Cr2Ni3AuPd2 (Fmmm)

Cr2Ni3AuPd2 was derived from CrPt2Pd (P4/mmm) by replacing Pt by Au, then replacing 75% of the Au by Ni in an ordered pattern.

Structure relaxed by PBEsol in our DFT code. Relaxed separately: the machine-learned potential SevenNet-0, r2SCAN (our DFT code) and BEEF-vdW (VASP).

Computing times, on virtual CPUs of a shared AMD EPYC server
Method | k-points | One run
PBEsol (our DFT code) | 9×9×9 | 1.8 min on 1 CPU
BEEF-vdW (VASP) | 9×9×9 | not given
r2SCAN (our DFT code) | 9×9×9 | 75 s on 2 CPUs
SevenNet-0 | n/a | under 1 s on 1 CPU
One run is the wall time to compute the 8-atom cell from scratch, at fixed geometry with those k-points, plus any analysis of its bands, orbitals and charges, which differs between methods.

BEEF-vdW is a GGA with nonlocal correlation for dispersion forces, fitted with surface chemistry in mind. The density of states is a broadened average over interpolated bands, and can be 20% or more from the value at the Fermi level itself. Bulk Cr2Ni3AuPd2 was computed with parallel spins. At its relaxed geometry under PBEsol, the lower of two antiparallel starts ends about 25 meV per magnetic atom higher, and no other order was tried.

The crystal is orthorhombic (Fmmm). Its primitive cell in POSCAR format:
Cr2Ni3AuPd2
1.0
-3.6915 3.7158 0
-3.6915 -3.7158 0
3.6915 0 3.7599
Cr Pd Ni Au
2 2 3 1
Direct
0 0 0
0.5 0.5 0
0 0.5 0
0.5 0 0
0.5 0 0.5
0 0.5 0.5
0 0 0.5
0.5 0.5 0.5

Formation energy (eV/atom): PBEsol gives 0.075, SevenNet-0 gives 0.038, r2SCAN gives 0.026, BEEF-vdW gives 0.067
Spin moment per atom (μB): PBEsol gives 0.67, r2SCAN gives 0.69, BEEF-vdW gives 0.70
Volume per atom (Å³): PBEsol gives 12.89, SevenNet-0 gives 13.43, r2SCAN gives 13.40, BEEF-vdW gives 13.94
Bulk modulus (GPa): PBEsol gives 196, SevenNet-0 gives 170
Density of states within 0.4 eV of E_F (states/eV per atom): PBEsol gives 1.15, r2SCAN gives 1.05, BEEF-vdW gives 1.29
Shear modulus (GPa): PBEsol gives 94, SevenNet-0 gives 62
Debye temperature from elasticity (K): PBEsol gives 413, SevenNet-0 gives 340

It has no band gap in PBEsol, and the states at the Fermi level are mainly Ni d and Cr d.

At 0 K, PBEsol finds no imaginary vibration at the zone centre. In PBEsol it is unstable against its elements.